Relaxed structures: K

In pure K, a fraction x of the K atoms was replaced by Na. Every composition used one cell of 4 atoms, and the atoms and the lattice relaxed.

K (Im-3m), relaxed in revPBE+D3 (GPAW):
{"group": "Im-3m", "cell": {"a": 5.243}, "sites": [["K", "2a", 0, 0, 0]]}

K3Na (Fm-3m), relaxed in PBEsol (VASP):
{"group": "Fm-3m", "cell": {"a": 9.889}, "sites": [["K", "4b", 0, 0, 0.5], ["K", "8c", 0.25, 0.25, 0.25], ["Na", "4a", 0, 0, 0]]}

K3Na (Fm-3m), relaxed in PBE (SIESTA):
{"group": "Fm-3m", "cell": {"a": 9.734}, "sites": [["K", "4b", 0, 0, 0.5], ["K", "8c", 0.25, 0.25, 0.25], ["Na", "4a", 0, 0, 0]]}

KNa (Pm-3m), relaxed in revPBE+D3 (GPAW):
{"group": "Pm-3m", "cell": {"a": 4.797}, "sites": [["K", "1b", 0.5, 0.5, 0.5], ["Na", "1a", 0, 0, 0]]}

KNa (Pm-3m), relaxed in r2SCAN (GPAW):
{"group": "Pm-3m", "cell": {"a": 4.788}, "sites": [["K", "1b", 0.5, 0.5, 0.5], ["Na", "1a", 0, 0, 0]]}

KNa (Pm-3m), relaxed in PBE (SIESTA):
{"group": "Pm-3m", "cell": {"a": 4.695}, "sites": [["K", "1b", 0.5, 0.5, 0.5], ["Na", "1a", 0, 0, 0]]}

KNa3 (Fm-3m), relaxed in PBEsol (VASP):
{"group": "Fm-3m", "cell": {"a": 8.846}, "sites": [["K", "4a", 0, 0, 0], ["Na", "4b", 0, 0, 0.5], ["Na", "8c", 0.25, 0.25, 0.25]]}

KNa3 (Fm-3m), relaxed in PBE (SIESTA):
{"group": "Fm-3m", "cell": {"a": 8.849}, "sites": [["K", "4a", 0, 0, 0], ["Na", "4b", 0, 0, 0.5], ["Na", "8c", 0.25, 0.25, 0.25]]}

Na (Im-3m), relaxed in revPBE+D3 (GPAW):
{"group": "Im-3m", "cell": {"a": 4.257}, "sites": [["Na", "2a", 0, 0, 0]]}
